Relaxed structures: ZnS

In ZnS, every Zn atom was replaced by Mg or Cd. Each began in the structure of ZnS, and the atoms and the lattice relaxed within its symmetry.

ZnS (P63mc), relaxed in RPBE (ABINIT):
{"group": "P6_3mc", "cell": {"a": 3.899, "c": 6.386}, "sites": [["S", "2b", "1/3", "2/3", 0.375], ["Zn", "2b", "1/3", "2/3", 0]]}
